Hf3ZrV2 (Fd-3m)

The starting structure is that of Hf2Fe (Fd-3m), with Fe replaced by V, and the Hf on one of its sites replaced by Zr.

VASP relaxed the atoms and the lattice in PBE, with PBE PAW potentials (V_pv, Zr_sv, Hf_pv), a 520 eV cutoff, Gaussian smearing of 0.1 eV and 4×4×4 k-points along the computed cell's own vectors. The spins are collinear and spin–orbit coupling is left out, so no moment has an orbital part. An atom's moment is the part within a sphere round it, so the atoms' moments needn't add up to the cell's.

Computing times, on virtual CPUs of a shared Intel Xeon server
Method | k-points | Work | Runs | Total CPU time
PBE (VASP) | 4×4×4 | 1 cell of 24 atoms, relaxed | 5 | 5 h
A total includes any relaxation, mostly from another method's geometry, and further runs for band edges, spin states, other properties or references, whose cells and meshes can differ.

The PBE formation energy is against the pure elements, each relaxed by the same method, and has no fitted corrections. In a test on known compounds, such values lay typically 0.05 eV per atom from measured enthalpies, and over 0.18 in one case of ten.

The crystal is cubic (Fd-3m). Its 24-atom cell in POSCAR format:
Hf3ZrV2
1.0
0 6.1431 6.1431
6.1431 0 6.1431
6.1431 6.1431 0
V Zr Hf
8 4 12
Direct
0.9127 0.2619 0.9127
0.3373 0.3373 0.9881
0.9881 0.3373 0.3373
0.3373 0.3373 0.3373
0.2619 0.9127 0.9127
0.9127 0.9127 0.9127
0.9127 0.9127 0.2619
0.3373 0.9881 0.3373
0.125 0.625 0.125
0.125 0.125 0.625
0.625 0.125 0.125
0.125 0.125 0.125
0.9387 0.9387 0.5613
0.6887 0.3113 0.3113
0.3113 0.6887 0.6887
0.6887 0.6887 0.3113
0.6887 0.3113 0.6887
0.3113 0.6887 0.3113
0.5613 0.9387 0.5613
0.5613 0.9387 0.9387
0.9387 0.5613 0.5613
0.9387 0.5613 0.9387
0.3113 0.3113 0.6887
0.5613 0.5613 0.9387

Spin moments in μB, in the same order of atoms:
PBE: 0.00 0.00 0.00 0.00 0.00 0.00 0.00 0.00 0.00 0.00 0.00 0.00 0.00 0.00 0.00 0.00 0.00 0.00 0.00 0.00 0.00 0.00 0.00 0.00

Net spin moment of the 24-atom cell: PBE gives 0.01 μB
Formation energy: PBE gives 0.117 eV/atom
Volume: PBE gives 19.32 Å³ per atom

In PBE the state given has no atom with a moment of 0.1 μB or more, and no gap or one of under 0.1 eV. Its spins started with sizes of 2.5 μB on V. The crystal was first relaxed from a start with parallel spins, and two other patterns of signs were then tried at that geometry. Both ended with much the same moments as the first. An order that wasn't tried may lie lower. The relaxation kept the symmetry of the atoms and their starting spins. Any distortions of under 0.02 Å were then averaged out.

As the formation energy is positive, the crystal is unstable against its elements in this method.